Relaxed structures: YMn4Al8

One point defect at a time was put into YMn4Al8: Al vacancy (14-fold site); Y-on-Al antisite (12-fold site); Mn vacancy. The perfect cell has 26 atoms. Its lattice was held, and the atoms relaxed.

YMn4Al8 (I4/mmm), relaxed in r2SCAN:
{"group": "I4/mmm", "cell": {"a": 8.752, "c": 4.878}, "sites": [["Al", "8i", 0, 0.3428, 0], ["Al", "8j", 0, 0.2183, 0.5], ["Mn", "8f", 0.25, 0.25, 0.25], ["Y", "2a", 0, 0, 0]]}

YMn4Al8 (I4/mmm), relaxed in PBEsol:
{"group": "I4/mmm", "cell": {"a": 8.713, "c": 4.887}, "sites": [["Al", "8i", 0, 0.3411, 0], ["Al", "8j", 0, 0.218, 0.5], ["Mn", "8f", 0.25, 0.25, 0.25], ["Y", "2a", 0, 0, 0]]}

YMn4Al8 (I4/mmm), relaxed in r2SCAN+rVV10:
{"group": "I4/mmm", "cell": {"a": 8.737, "c": 4.87}, "sites": [["Al", "8i", 0, 0.3429, 0], ["Al", "8j", 0, 0.2182, 0.5], ["Mn", "8f", 0.25, 0.25, 0.25], ["Y", "2a", 0, 0, 0]]}

A neutral Y-on-Al antisite (12-fold site) in YMn4Al8 (I4/mmm), 26-atom cell, relaxed in r2SCAN:
26
Lattice="-4.3759 4.3759 -2.439 -4.3759 -4.3759 -2.439 -4.3759 4.3759 7.3171" pbc="T T T"
Y -8.696 0 -4.845
Al -4.461 -1.401 -2.414
Al -6.853 0 -2.42
Al -4.461 1.401 -2.414
Al -8.745 1.915 -2.433
Mn -6.569 -2.179 -1.193
Mn -6.569 2.179 -1.193
Y -8.704 0 -0.029
Al -5.753 0 0.015
Al -4.369 2.461 0.006
Al -8.74 3.011 -0.023
Al -6.199 4.376 -0.008
Al -3.063 0 0.182
Mn -6.545 -2.189 1.203
Mn -6.545 2.189 1.203
Mn -10.929 2.278 1.221
Al -7.388 4.376 2.255
Al -6.888 0 2.423
Al -4.365 1.365 2.416
Al -8.702 2.027 2.434
Al -10.111 4.376 2.426
Mn -10.96 2.294 3.641
Mn -10.96 6.458 3.641
Mn -6.553 2.098 3.66
Al -4.326 2.349 4.873
Y -6.335 4.376 4.888

A neutral Y-on-Al antisite (12-fold site) in YMn4Al8 (I4/mmm), 26-atom cell, relaxed in PBEsol:
26
Lattice="-4.3566 4.3566 -2.4435 -4.3566 -4.3566 -2.4435 -4.3566 4.3566 7.3305" pbc="T T T"
Y -8.665 0 -4.854
Al -4.442 -1.407 -2.422
Al -6.828 0 -2.426
Al -4.442 1.407 -2.422
Al -8.7 1.908 -2.437
Mn -6.54 -2.168 -1.186
Mn -6.54 2.168 -1.186
Y -8.669 0 -0.031
Al -5.736 0 0.013
Al -4.344 2.448 0.006
Al -8.705 2.984 -0.019
Al -6.169 4.357 -0.006
Al -3.022 0 0.172
Mn -6.519 -2.177 1.2
Mn -10.877 2.249 1.217
Mn -6.519 2.177 1.2
Al -7.34 4.357 2.271
Al -6.859 0 2.427
Al -4.349 1.373 2.425
Al -8.666 2.003 2.439
Al -10.087 4.357 2.431
Mn -6.52 2.107 3.66
Mn -10.906 2.262 3.65
Mn -10.906 6.452 3.65
Al -4.309 2.353 4.882
Y -6.321 4.357 4.892

A neutral Y-on-Al antisite (12-fold site) in YMn4Al8 (I4/mmm), 26-atom cell, relaxed in r2SCAN+rVV10:
26
Lattice="-4.3684 4.3684 -2.4349 -4.3684 -4.3684 -2.4349 -4.3684 4.3684 7.3048" pbc="T T T"
Y -8.684 0 -4.838
Al -4.451 -1.398 -2.41
Al -6.843 0 -2.417
Al -4.451 1.398 -2.41
Al -8.73 1.91 -2.429
Mn -6.557 -2.176 -1.193
Mn -6.557 2.176 -1.193
Y -8.692 0 -0.028
Al -5.744 0 0.015
Al -4.361 2.458 0.006
Al -8.726 3.006 -0.022
Al -6.189 4.368 -0.008
Al -3.058 0 0.179
Mn -6.534 -2.186 1.202
Mn -6.534 2.186 1.202
Mn -10.909 2.27 1.216
Al -7.376 4.368 2.255
Al -6.879 0 2.419
Al -4.357 1.363 2.412
Al -8.687 2.022 2.43
Al -10.095 4.368 2.422
Mn -10.94 2.286 3.637
Mn -10.94 6.451 3.637
Mn -6.54 2.098 3.651
Al -4.318 2.347 4.865
Y -6.322 4.368 4.88

A neutral Mn vacancy in YMn4Al8 (I4/mmm), 26-atom cell, relaxed in r2SCAN:
25
Lattice="-4.3759 4.3759 -2.439 -4.3759 -4.3759 -2.439 -4.3759 4.3759 7.3171" pbc="T T T"
Al -6.783 0.044 -2.436
Al -4.365 1.37 -2.367
Al -8.685 1.967 -2.434
Mn -6.52 -2.177 -1.197
Mn -2.188 2.188 -1.22
Mn -6.556 2.175 -1.101
Al -5.725 -0.009 0.007
Y 0 0 0
Al -4.339 2.477 0.016
Al -8.767 3.013 0.004
Al -6.273 4.394 0.007
Al -2.982 0.014 0.065
Mn -6.564 2.188 1.22
Al -6.855 -0.018 2.432
Al -4.361 1.363 2.435
Al -8.788 1.899 2.423
Al -10.146 4.361 2.374
Al -7.402 4.385 2.432
Y -4.376 4.376 2.439
Mn -6.571 2.201 3.54
Mn -6.607 6.553 3.636
Mn -2.188 2.188 3.659
Al -8.763 3.006 4.806
Al -4.443 2.409 4.873
Al -6.345 4.332 4.875

A neutral Mn vacancy in YMn4Al8 (I4/mmm), 26-atom cell, relaxed in PBEsol:
25
Lattice="-4.3566 4.3566 -2.4435 -4.3566 -4.3566 -2.4435 -4.3566 4.3566 7.3305" pbc="T T T"
Al -6.755 0.045 -2.444
Al -4.348 1.38 -2.373
Al -8.642 1.954 -2.443
Mn -6.491 -2.167 -1.199
Mn -2.178 2.178 -1.222
Mn -6.525 2.167 -1.106
Al -5.714 -0.011 0.01
Y 0 0 0
Al -4.317 2.473 0.02
Al -8.731 2.986 0.005
Al -6.234 4.377 0.01
Al -2.952 0.014 0.064
Mn -6.535 2.178 1.222
Al -6.835 -0.02 2.433
Al -4.338 1.371 2.438
Al -8.753 1.884 2.424
Al -10.118 4.343 2.38
Al -7.356 4.368 2.434
Y -4.357 4.357 2.443
Mn -6.544 2.189 3.55
Mn -6.579 6.523 3.642
Mn -2.178 2.178 3.665
Al -8.722 2.977 4.817
Al -4.427 2.403 4.887
Al -6.314 4.312 4.888

A neutral Mn vacancy in YMn4Al8 (I4/mmm), 26-atom cell, relaxed in r2SCAN+rVV10:
25
Lattice="-4.3684 4.3684 -2.4349 -4.3684 -4.3684 -2.4349 -4.3684 4.3684 7.3048" pbc="T T T"
Al -6.773 0.044 -2.433
Al -4.358 1.368 -2.364
Al -8.67 1.962 -2.431
Mn -6.51 -2.173 -1.196
Mn -2.184 2.184 -1.217
Mn -6.545 2.172 -1.101
Al -5.716 -0.009 0.007
Y 0 0 0
Al -4.332 2.474 0.016
Al -8.752 3.008 0.003
Al -6.26 4.386 0.008
Al -2.977 0.013 0.064
Mn -6.553 2.184 1.217
Al -6.845 -0.018 2.427
Al -4.353 1.361 2.431
Al -8.773 1.894 2.419
Al -10.129 4.355 2.371
Al -7.39 4.378 2.428
Y -4.368 4.368 2.435
Mn -6.561 2.196 3.536
Mn -6.595 6.541 3.631
Mn -2.184 2.184 3.652
Al -8.747 3.001 4.799
Al -4.436 2.407 4.866
Al -6.332 4.324 4.868
